Relaxed structures: GeSi4C2

In GeSi4C2, one Si atom in 24 (site 5 of 8) was replaced by Al, As or Sn. All runs used one cell of 42 atoms, in which the atoms and the lattice relaxed.

GeSi4C2 (Cm), relaxed in PBEsol (our DFT code):
{"group": "Cm", "cell": {"a": 5.742, "b": 3.314, "c": 20.755, "beta": 95.37}, "sites": [["C", "2a", 0.0018, 0.5, 0.5056], ["C", "2a", 0.0685, 0, 0.2039], ["C", "2a", 0.178, 0.5, 0.0343], ["C", "2a", 0.4306, 0.5, 0.794], ["Ge", "2a", 0.2867, 0.5, 0.3564], ["Ge", "2a", 0.3247, 0.5, 0.4747], ["Si", "2a", 0.0322, 0.5, 0.597], ["Si", "2a", 0.0995, 0, 0.2956], ["Si", "2a", 0.1471, 0.5, 0.9424], ["Si", "2a", 0.2182, 0, 0.6541], ["Si", "2a", 0.255, 0, 0.7677], ["Si", "2a", 0.354, 0, 0.0619], ["Si", "2a", 0.3924, 0, 0.1762], ["Si", "2a", 0.4613, 0.5, 0.886]]}

GeSi4C2 (Cm), relaxed in BEEF-vdW (VASP):
{"group": "Cm", "cell": {"a": 5.897, "b": 3.405, "c": 20.515, "beta": 95.51}, "sites": [["C", "2a", 0.0022, 0.5, 0.5067], ["C", "2a", 0.0682, 0, 0.2046], ["C", "2a", 0.1779, 0.5, 0.0335], ["C", "2a", 0.4312, 0.5, 0.7939], ["Ge", "2a", 0.2849, 0.5, 0.3543], ["Ge", "2a", 0.3251, 0.5, 0.4753], ["Si", "2a", 0.0332, 0.5, 0.6], ["Si", "2a", 0.0994, 0, 0.298], ["Si", "2a", 0.1466, 0.5, 0.9397], ["Si", "2a", 0.2172, 0, 0.6519], ["Si", "2a", 0.2555, 0, 0.7668], ["Si", "2a", 0.3537, 0, 0.0611], ["Si", "2a", 0.3922, 0, 0.1766], ["Si", "2a", 0.4625, 0.5, 0.8875]]}

GeSi4C2 (Cm), relaxed in HSE06 (our DFT code):
{"group": "Cm", "cell": {"a": 5.853, "b": 3.38, "c": 20.358, "beta": 95.56}, "sites": [["C", "2a", 0.069, 0, 0.2064], ["C", "2a", 0.3219, 0, 0.966], ["C", "2a", 0.4315, 0.5, 0.7945], ["C", "2a", 0.4983, 0, 0.4948], ["Ge", "2a", 0.1753, 0, 0.5254], ["Ge", "2a", 0.2148, 0, 0.6453], ["Si", "2a", 0.0376, 0, 0.1125], ["Si", "2a", 0.1074, 0.5, 0.8223], ["Si", "2a", 0.146, 0.5, 0.9384], ["Si", "2a", 0.2448, 0.5, 0.2335], ["Si", "2a", 0.2829, 0.5, 0.3489], ["Si", "2a", 0.3533, 0, 0.0599], ["Si", "2a", 0.4002, 0.5, 0.7009], ["Si", "2a", 0.4671, 0, 0.4012]]}

Al substituting for Si (site 5 of 8) in GeSi4C2 (Cm), 1 in 24, relaxed in r2SCAN (our DFT code):
42
Lattice="0.0001 -5.8299 -0.0004 5.0489 2.9149 -0.0004 -1.6857 0.9732 20.5246" pbc="T T T"
C 0.004 -1.941 0.718
C 3.363 -1.942 0.718
C 1.683 0.967 0.718
Si 0 -3.886 1.281
Si 1.684 -0.972 1.287
Si 3.366 1.943 1.281
Si 0 -3.886 3.638
Si 1.683 -0.972 3.64
Si 3.365 1.943 3.638
C 1.683 -2.915 4.213
C -0.001 0.001 4.208
C 3.366 0 4.213
Si 1.682 -2.915 6.112
Si -0.001 0.001 6.104
Si 3.365 0.001 6.112
Ge 0 -1.939 7.257
Ge 3.368 -1.945 7.257
Ge 1.679 0.97 7.257
Ge -0.001 -1.939 9.687
Ge 3.368 -1.944 9.687
Ge 1.678 0.971 9.687
C -0.001 -3.875 10.316
C 1.691 -0.976 10.317
C 3.355 1.939 10.316
Si -0.001 -3.901 12.211
Si 1.667 -0.963 12.212
Si 3.377 1.952 12.211
Si 1.682 -2.914 13.351
Si 3.365 0.001 13.351
Al -0.003 0.001 13.478
Si 1.681 -2.914 15.753
Si -0.003 0.002 15.834
Si 3.363 0.001 15.753
C -0.002 -1.965 16.347
C 3.344 -1.931 16.346
C 1.7 0.984 16.347
Si -0.002 -1.96 18.248
Si 3.348 -1.933 18.248
Si 1.696 0.982 18.248
Si -0.002 -3.899 19.336
Si 1.669 -0.963 19.336
Si 3.376 1.952 19.336

Al substituting for Si (site 5 of 8) in GeSi4C2 (Cm), 1 in 24, relaxed in PBEsol (our DFT code):
42
Lattice="-0.0008 -5.6861 0.0016 4.9239 2.8438 0.0016 -1.6315 0.942 20.982" pbc="T T T"
C 0.001 -1.895 0.746
C 3.28 -1.894 0.748
C 1.641 0.946 0.746
Si -0.001 -3.791 1.322
Si 1.641 -0.947 1.328
Si 3.282 1.896 1.322
Si -0.001 -3.79 3.688
Si 1.641 -0.947 3.691
Si 3.282 1.896 3.688
C 1.64 -2.843 4.267
C -0.001 0 4.263
C 3.282 0.001 4.267
Si 1.64 -2.842 6.163
Si -0.003 0.002 6.158
Si 3.281 0.001 6.163
Ge -0.002 -1.892 7.443
Ge 3.28 -1.894 7.447
Ge 1.637 0.948 7.443
Ge 0.005 -1.897 9.89
Ge 3.289 -1.899 9.896
Ge 1.645 0.944 9.89
C 0.005 -3.788 10.543
C 1.649 -0.952 10.543
C 3.283 1.89 10.543
Si 0.011 -3.834 12.424
Si 1.606 -0.927 12.425
Si 3.326 1.908 12.424
Si 1.651 -2.843 13.727
Si 3.288 -0.008 13.727
Al 0 0 13.895
Si 1.654 -2.85 16.135
Si 3.295 -0.007 16.135
Si 0.013 -0.007 16.261
C 0.012 -1.926 16.734
C 3.274 -1.89 16.738
C 1.675 0.952 16.734
Si 0.012 -1.931 18.631
Si 3.268 -1.887 18.634
Si 1.678 0.955 18.631
Si 0.01 -3.825 19.832
Si 1.627 -0.94 19.832
Si 3.317 1.903 19.832

Al substituting for Si (site 5 of 8) in GeSi4C2 (Cm), 1 in 24, relaxed in BEEF-vdW (VASP):
42
Lattice="0.0006 -5.8638 0 5.0785 2.9314 0 -1.6935 0.9777 20.6552" pbc="T T T"
C 0.003 -1.952 0.709
C 3.382 -1.953 0.709
C 1.692 0.973 0.709
Si 0 -3.908 1.274
Si 1.693 -0.977 1.279
Si 3.385 1.954 1.274
Si 0 -3.909 3.636
Si 1.693 -0.978 3.638
Si 3.385 1.954 3.636
C 1.693 -2.932 4.211
C -0.001 0 4.206
C 3.386 0 4.211
Si 1.693 -2.933 6.119
Si 0 0 6.11
Si 3.386 0 6.119
Ge 0.001 -1.951 7.295
Ge 3.389 -1.957 7.295
Ge 1.69 0.975 7.295
Ge 0.001 -1.951 9.777
Ge 3.39 -1.957 9.777
Ge 1.69 0.975 9.777
C 0.001 -3.898 10.419
C 1.704 -0.984 10.419
C 3.376 1.948 10.419
Si 0 -3.923 12.32
Si 1.681 -0.971 12.321
Si 3.397 1.961 12.32
Si 1.694 -2.932 13.455
Si 3.386 0 13.455
Al 0 0 13.583
Si 1.693 -2.932 15.863
Si -0.001 0.001 15.945
Si 3.385 0 15.863
C 0 -1.977 16.459
C 3.366 -1.943 16.459
C 1.712 0.989 16.459
Si -0.001 -1.972 18.369
Si 3.37 -1.946 18.368
Si 1.707 0.986 18.369
Si 0 -3.922 19.449
Si 1.681 -0.971 19.449
Si 3.396 1.961 19.449

Al substituting for Si (site 5 of 8) in GeSi4C2 (Cm), 1 in 24, relaxed in HSE06 (our DFT code):
42
Lattice="-0.0004 -5.8158 -0.0014 5.0364 2.9083 -0.0014 -1.6874 0.9742 20.5072" pbc="T T T"
C 0.003 -1.936 0.718
C 3.354 -1.937 0.717
C 1.679 0.965 0.718
Si 0 -3.877 1.279
Si 1.679 -0.969 1.284
Si 3.357 1.939 1.279
Si -0.002 -3.876 3.636
Si 1.678 -0.969 3.638
Si 3.355 1.939 3.636
C 1.677 -2.907 4.203
C -0.002 0.001 4.198
C 3.356 0.001 4.203
Si 1.677 -2.907 6.1
Si -0.002 0.001 6.093
Si 3.356 0.001 6.1
Ge -0.002 -1.933 7.249
Ge 3.359 -1.939 7.248
Ge 1.673 0.968 7.249
Ge -0.004 -1.932 9.683
Ge 3.356 -1.938 9.683
Ge 1.671 0.97 9.683
C -0.004 -3.864 10.304
C 1.683 -0.972 10.306
C 3.344 1.936 10.304
Si -0.004 -3.892 12.196
Si 1.657 -0.957 12.198
Si 3.369 1.95 12.196
Si 1.675 -2.905 13.34
Si 3.353 0.002 13.34
Al -0.006 0.004 13.471
Si 1.671 -2.903 15.741
Si 3.349 0.005 15.741
Si -0.008 0.005 15.825
C -0.008 -1.957 16.333
C 3.33 -1.922 16.332
C 1.69 0.985 16.333
Si -0.009 -1.952 18.231
Si 3.333 -1.925 18.23
Si 1.686 0.983 18.231
Si -0.009 -3.886 19.322
Si 1.659 -0.958 19.322
Si 3.361 1.95 19.322

As substituting for Si (site 5 of 8) in GeSi4C2 (Cm), 1 in 24, relaxed in r2SCAN (our DFT code):
42
Lattice="0.0001 -5.8722 0.0014 5.0855 2.9361 0.0014 -1.6868 0.9739 20.2847" pbc="T T T"
C -0.001 -1.958 0.691
C 3.392 -1.958 0.692
C 1.695 0.98 0.691
Si 0 -3.915 1.252
Si 1.695 -0.979 1.25
Si 3.39 1.958 1.252
Si 0.001 -3.915 3.605
Si 1.696 -0.979 3.604
Si 3.391 1.957 3.605
C 1.696 -2.936 4.175
C 0.001 0 4.174
C 3.391 -0.001 4.175
Si 1.696 -2.937 6.074
Si 0 0 6.075
Si 3.391 0 6.074
Ge 0 -1.958 7.189
Ge 3.39 -1.957 7.191
Ge 1.696 0.979 7.189
Ge 0.005 -1.959 9.608
Ge 3.395 -1.96 9.61
Ge 1.699 0.976 9.608
C 0.004 -3.924 10.249
C 1.693 -0.978 10.25
C 3.401 1.958 10.249
Si 0.005 -3.87 12.136
Si 1.742 -1.006 12.138
Si 3.354 1.93 12.136
Si 1.7 -2.939 13.22
As 0.005 -0.003 13.212
Si 3.396 -0.003 13.22
Si 1.704 -2.941 15.55
Si 0.009 -0.005 15.634
Si 3.399 -0.005 15.55
C 0.009 -1.957 16.092
C 3.404 -1.965 16.093
C 1.699 0.971 16.092
Si 0.009 -1.96 18.004
Si 3.402 -1.964 18.005
Si 1.702 0.973 18.004
Si 0.009 -3.919 19.069
Si 1.704 -0.984 19.069
Si 3.399 1.952 19.069

As substituting for Si (site 5 of 8) in GeSi4C2 (Cm), 1 in 24, relaxed in PBEsol (our DFT code):
42
Lattice="-0.0001 -5.7515 0.0002 4.9808 2.8758 0.0002 -1.6591 0.9579 20.6584" pbc="T T T"
C -0.001 -1.918 0.709
C 3.321 -1.918 0.71
C 1.66 0.96 0.709
Si 0 -3.834 1.278
Si 1.66 -0.959 1.277
Si 3.32 1.917 1.278
Si 0 -3.834 3.639
Si 1.661 -0.959 3.638
Si 3.321 1.917 3.639
C 1.661 -2.876 4.211
C 0.001 0 4.207
C 3.321 0 4.211
Si 1.66 -2.876 6.107
Si 0 0 6.103
Si 3.321 0 6.107
Ge 0 -1.916 7.358
Ge 3.321 -1.918 7.358
Ge 1.659 0.958 7.358
Ge 0 -1.917 9.802
Ge 3.321 -1.917 9.802
Ge 1.66 0.958 9.802
C 0 -3.839 10.446
C 1.656 -0.956 10.445
C 3.325 1.919 10.446
Si 0 -3.781 12.33
Si 1.707 -0.986 12.328
Si 3.274 1.89 12.33
Si 1.661 -2.876 13.514
As 0.001 0 13.52
Si 3.321 0 13.514
Si 1.662 -2.877 15.85
Si 3.322 -0.001 15.85
Si 0.002 -0.001 15.958
C 0.002 -1.922 16.399
C 3.319 -1.916 16.399
C 1.665 0.959 16.399
Si 0.001 -1.916 18.303
Si 3.323 -1.918 18.303
Si 1.66 0.957 18.303
Si 0.001 -3.836 19.468
Si 1.66 -0.958 19.468
Si 3.323 1.918 19.468

As substituting for Si (site 5 of 8) in GeSi4C2 (Cm), 1 in 24, relaxed in BEEF-vdW (VASP):
42
Lattice="0 -5.9171 0.0011 5.1244 2.9586 0.0011 -1.7014 0.9823 20.3874" pbc="T T T"
C -0.001 -1.973 0.682
C 3.417 -1.973 0.683
C 1.708 0.988 0.682
Si 0 -3.945 1.243
Si 1.708 -0.986 1.242
Si 3.416 1.973 1.243
Si 0 -3.945 3.602
Si 1.709 -0.986 3.602
Si 3.417 1.972 3.602
C 1.709 -2.959 4.173
C 0 0 4.172
C 3.417 0 4.173
Si 1.709 -2.959 6.081
Si 0 0 6.081
Si 3.417 0 6.081
Ge 0.001 -1.973 7.209
Ge 3.416 -1.972 7.21
Ge 1.709 0.986 7.209
Ge 0.004 -1.973 9.672
Ge 3.42 -1.975 9.673
Ge 1.71 0.983 9.672
C 0.003 -3.953 10.324
C 1.706 -0.985 10.326
C 3.425 1.974 10.324
Si 0.004 -3.894 12.217
Si 1.759 -1.015 12.219
Si 3.374 1.943 12.217
Si 1.712 -2.962 13.3
As 0.004 -0.002 13.299
Si 3.421 -0.002 13.3
Si 1.715 -2.963 15.642
Si 3.424 -0.004 15.642
Si 0.007 -0.004 15.748
C 0.007 -1.975 16.187
C 3.425 -1.977 16.187
C 1.714 0.981 16.187
Si 0.007 -1.975 18.108
Si 3.425 -1.977 18.109
Si 1.714 0.981 18.108
Si 0.007 -3.949 19.154
Si 1.715 -0.99 19.154
Si 3.423 1.969 19.154

As substituting for Si (site 5 of 8) in GeSi4C2 (Cm), 1 in 24, relaxed in HSE06 (our DFT code):
42
Lattice="-0.0001 -5.8608 0.001 5.0755 2.9305 0.001 -1.6855 0.9731 20.2558" pbc="T T T"
C -0.001 -1.955 0.685
C 3.385 -1.955 0.686
C 1.693 0.978 0.685
Si 0 -3.908 1.239
Si 1.692 -0.977 1.238
Si 3.384 1.953 1.239
Si 0 -3.907 3.593
Si 1.692 -0.977 3.592
Si 3.384 1.954 3.593
C 1.692 -2.93 4.157
C 0 0 4.157
C 3.384 0 4.157
Si 1.691 -2.93 6.052
Si -0.001 0 6.053
Si 3.383 0 6.052
Ge -0.001 -1.954 7.18
Ge 3.382 -1.952 7.182
Ge 1.692 0.978 7.18
Ge 0.004 -1.955 9.605
Ge 3.387 -1.956 9.606
Ge 1.695 0.975 9.605
C 0.003 -3.916 10.236
C 1.689 -0.975 10.237
C 3.393 1.955 10.236
Si 0.004 -3.861 12.122
Si 1.736 -1.002 12.122
Si 3.346 1.927 12.122
Si 1.695 -2.932 13.209
As 0.003 -0.002 13.2
Si 3.387 -0.002 13.209
Si 1.699 -2.935 15.541
Si 3.391 -0.004 15.541
Si 0.007 -0.004 15.621
C 0.007 -1.952 16.073
C 3.396 -1.961 16.074
C 1.694 0.97 16.073
Si 0.007 -1.956 17.986
Si 3.393 -1.959 17.987
Si 1.698 0.972 17.986
Si 0.007 -3.911 19.035
Si 1.699 -0.981 19.035
Si 3.391 1.949 19.035

Sn substituting for Si (site 5 of 8) in GeSi4C2 (Cm), 1 in 24, relaxed in r2SCAN (our DFT code):
42
Lattice="0.0001 -5.8642 0.0014 5.0786 2.932 0.0014 -1.6842 0.9724 20.5249" pbc="T T T"
C 0.003 -1.954 0.727
C 3.384 -1.954 0.728
C 1.694 0.974 0.727
Si 0.001 -3.909 1.287
Si 1.694 -0.978 1.291
Si 3.386 1.954 1.287
Si 0.001 -3.909 3.642
Si 1.694 -0.978 3.643
Si 3.386 1.954 3.642
C 1.694 -2.933 4.215
C 0 0 4.208
C 3.387 0 4.215
Si 1.693 -2.933 6.116
Si 0 0 6.105
Si 3.387 0 6.116
Ge 3.389 -1.957 7.235
Ge 0 -1.95 7.234
Ge 1.689 0.975 7.234
Ge 3.397 -1.961 9.658
Ge 0.004 -1.948 9.656
Ge 1.689 0.971 9.656
C 0.003 -3.896 10.293
C 1.71 -0.987 10.294
C 3.375 1.945 10.293
Si 0.005 -3.784 12.18
Si 1.809 -1.044 12.18
Si 3.279 1.887 12.18
Si 1.698 -2.935 13.374
Si 3.391 -0.003 13.374
Sn 0.004 -0.003 13.455
Si 1.703 -2.938 15.777
Si 3.396 -0.006 15.777
Si 0.01 -0.006 15.935
C 0.01 -1.98 16.365
C 3.379 -1.951 16.366
C 1.72 0.981 16.365
Si 0.01 -1.977 18.273
Si 3.381 -1.952 18.274
Si 1.718 0.98 18.273
Si 0.01 -3.929 19.345
Si 1.691 -0.976 19.345
Si 3.407 1.956 19.345

Sn substituting for Si (site 5 of 8) in GeSi4C2 (Cm), 1 in 24, relaxed in PBEsol (our DFT code):
42
Lattice="-0.0007 -5.726 0.0029 4.9586 2.8636 0.0029 -1.6351 0.944 20.9539" pbc="T T T"
C 0.002 -1.909 0.751
C 3.306 -1.909 0.755
C 1.654 0.953 0.751
Si 0.001 -3.818 1.321
Si 1.654 -0.955 1.326
Si 3.307 1.908 1.321
Si 0.001 -3.818 3.685
Si 1.654 -0.955 3.687
Si 3.307 1.908 3.685
C 1.653 -2.863 4.26
C 0.001 0 4.254
C 3.306 0 4.26
Si -0.002 0.001 6.149
Si 1.652 -2.863 6.157
Si 3.305 0.001 6.157
Ge -0.002 -1.905 7.418
Ge 3.304 -1.908 7.422
Ge 1.648 0.955 7.418
Ge 0.007 -1.906 9.867
Ge 3.319 -1.916 9.872
Ge 1.654 0.947 9.867
C 0.006 -3.812 10.513
C 1.666 -0.962 10.511
C 3.305 1.901 10.513
Si 0.012 -3.675 12.392
Si 1.783 -1.03 12.39
Si 3.189 1.827 12.392
Si 1.664 -2.865 13.725
Si 3.314 -0.009 13.725
Sn 0.006 -0.003 13.823
Si 1.675 -2.876 16.13
Si 3.328 -0.013 16.13
Si 0.023 -0.013 16.33
C 0.022 -1.945 16.724
C 3.307 -1.909 16.728
C 1.696 0.954 16.724
Si 0.022 -1.945 18.626
Si 3.305 -1.908 18.63
Si 1.695 0.954 18.626
Si 0.02 -3.855 19.808
Si 1.65 -0.953 19.808
Si 3.348 1.91 19.808

Sn substituting for Si (site 5 of 8) in GeSi4C2 (Cm), 1 in 24, relaxed in BEEF-vdW (VASP):
42
Lattice="0.0003 -5.9063 0.0014 5.1152 2.9529 0.0014 -1.6966 0.9795 20.6389" pbc="T T T"
C 0.003 -1.968 0.72
C 3.409 -1.968 0.721
C 1.706 0.981 0.72
Si 0.001 -3.937 1.281
Si 1.706 -0.985 1.285
Si 3.41 1.968 1.281
Si 0 -3.937 3.641
Si 1.706 -0.985 3.643
Si 3.41 1.968 3.641
C 1.705 -2.953 4.215
C 0 0 4.208
C 3.41 0 4.215
Si 1.704 -2.953 6.125
Si -0.002 0.001 6.114
Si 3.41 0.001 6.125
Ge -0.001 -1.963 7.259
Ge 3.412 -1.97 7.261
Ge 1.7 0.982 7.259
Ge 0.004 -1.963 9.728
Ge 3.421 -1.975 9.729
Ge 1.702 0.977 9.728
C 0.004 -3.922 10.377
C 1.724 -0.995 10.378
C 3.399 1.958 10.377
Si 0.006 -3.807 12.27
Si 1.825 -1.053 12.27
Si 3.3 1.898 12.27
Si 1.711 -2.956 13.461
Si 3.415 -0.004 13.461
Sn 0.004 -0.003 13.553
Si 1.716 -2.959 15.873
Si 3.421 -0.006 15.873
Si 0.011 -0.006 16.056
C 0.011 -1.999 16.466
C 3.4 -1.963 16.468
C 1.737 0.99 16.466
Si 0.01 -1.992 18.382
Si 3.406 -1.966 18.384
Si 1.73 0.987 18.382
Si 0.01 -3.958 19.443
Si 1.703 -0.983 19.444
Si 3.432 1.97 19.443

Sn substituting for Si (site 5 of 8) in GeSi4C2 (Cm), 1 in 24, relaxed in HSE06 (our DFT code):
42
Lattice="0.0004 -5.8505 0.0011 5.0669 2.9249 0.0011 -1.6822 0.9712 20.5001" pbc="T T T"
C 0.004 -1.949 0.724
C 3.377 -1.95 0.725
C 1.69 0.971 0.724
Si 0.002 -3.9 1.279
Si 1.691 -0.976 1.283
Si 3.378 1.949 1.279
Si 0.001 -3.9 3.634
Si 1.69 -0.976 3.635
Si 3.378 1.949 3.634
C 1.69 -2.926 4.201
C 0 0 4.193
C 3.379 0 4.201
Si 1.689 -2.926 6.099
Si -0.001 0.001 6.086
Si 3.378 0 6.099
Ge 3.382 -1.952 7.229
Ge 0 -1.944 7.227
Ge 1.684 0.972 7.227
Ge 3.387 -1.956 9.657
Ge 0.002 -1.943 9.655
Ge 1.683 0.97 9.655
C 0.002 -3.886 10.283
C 1.704 -0.984 10.283
C 3.367 1.941 10.283
Si 0.004 -3.777 12.168
Si 1.8 -1.039 12.168
Si 3.273 1.885 12.168
Si 1.693 -2.927 13.361
Sn 0.003 -0.002 13.447
Si 3.382 -0.003 13.361
Si 1.698 -2.93 15.764
Si 3.386 -0.005 15.764
Si 0.008 -0.005 15.921
C 0.009 -1.975 16.346
C 3.37 -1.946 16.348
C 1.715 0.98 16.346
Si 0.009 -1.973 18.253
Si 3.372 -1.947 18.254
Si 1.713 0.979 18.253
Si 0.009 -3.92 19.319
Si 1.685 -0.973 19.32
Si 3.399 1.952 19.319
